Relaxed structures: Na2BaSrB2O6

The Sr and Ba atoms of Na2BaSrB2O6 were arranged in different patterns on the sites that they share. All patterns used one cell of 24 atoms with 4 of these sites, and the atoms and the lattice relaxed.

Na2BaSrB2O6 (Cm), relaxed in r2SCAN (VASP):
{"group": "Cm", "cell": {"a": 9.382, "b": 5.48, "c": 6.104, "beta": 100.64}, "sites": [["B", "2a", 0.1668, 0.5, 0.251], ["B", "2a", 0.3348, 0, 0.7493], ["Ba", "2a", 0.1674, 0.5, 0.7448], ["Na", "2a", 0.0003, 0, 0.0027], ["Na", "2a", 0.4961, 0.5, 0.49], ["O", "2a", 0.2142, 0, 0.8506], ["O", "2a", 0.3, 0.5, 0.1839], ["O", "4b", 0.0996, 0.2826, 0.287], ["O", "4b", 0.3955, 0.2163, 0.6933], ["Sr", "2a", 0.3302, 0, 0.2672]]}

Na2BaSrB2O6 (C2/m), C2/m order with 60% unlike pairs, relaxed in PBEsol (Quantum ESPRESSO):
{"group": "C2/m", "cell": {"a": 13.893, "b": 5.47, "c": 9.353, "beta": 120.25}, "sites": [["B", "4i", 0.1214, 0, 0.9638], ["B", "4i", 0.1286, 0.5, 0.456], ["Ba", "4i", 0.1295, 0.5, 0.7979], ["Na", "2b", 0, 0.5, 0], ["Na", "2c", 0, 0, 0.5], ["Na", "4i", 0.2477, 0.5, 0.2529], ["O", "4i", 0.0743, 0, 0.7923], ["O", "4i", 0.0884, 0.5, 0.2875], ["O", "8j", 0.1476, 0.2163, 0.0524], ["O", "8j", 0.1504, 0.2811, 0.5422], ["Sr", "4i", 0.1332, 0, 0.303]]}

Na2BaSrB2O6 (C2/m), C2/m order with 40% unlike pairs, relaxed in r2SCAN (VASP):
{"group": "C2/m", "cell": {"a": 13.917, "b": 5.486, "c": 9.355, "beta": 120.42}, "sites": [["B", "4i", 0.123, 0, 0.7842], ["B", "4i", 0.1265, 0.5, 0.2972], ["Ba", "4i", 0.1194, 0.5, 0.9517], ["Na", "2a", 0, 0, 0], ["Na", "2d", 0, 0.5, 0.5], ["Na", "4i", 0.2485, 0, 0.2518], ["O", "4i", 0.1593, 0, 0.9529], ["O", "4i", 0.1722, 0.5, 0.4669], ["O", "8j", 0.1014, 0.2819, 0.2104], ["O", "8j", 0.1036, 0.2156, 0.6974], ["Sr", "4i", 0.1204, 0, 0.4512]]}

Na2BaSrB2O6 (C2/m), C2/m order with 40% unlike pairs, relaxed in PBEsol (Quantum ESPRESSO):
{"group": "C2/m", "cell": {"a": 13.877, "b": 5.482, "c": 9.326, "beta": 119.98}, "sites": [["B", "4i", 0.1231, 0, 0.7835], ["B", "4i", 0.1264, 0.5, 0.297], ["Ba", "4i", 0.1186, 0.5, 0.9504], ["Na", "2a", 0, 0, 0], ["Na", "2d", 0, 0.5, 0.5], ["Na", "4i", 0.2483, 0, 0.2513], ["O", "4i", 0.161, 0, 0.9529], ["O", "4i", 0.175, 0.5, 0.4674], ["O", "8j", 0.0997, 0.2814, 0.2099], ["O", "8j", 0.1028, 0.216, 0.6962], ["Sr", "4i", 0.12, 0, 0.4504]]}
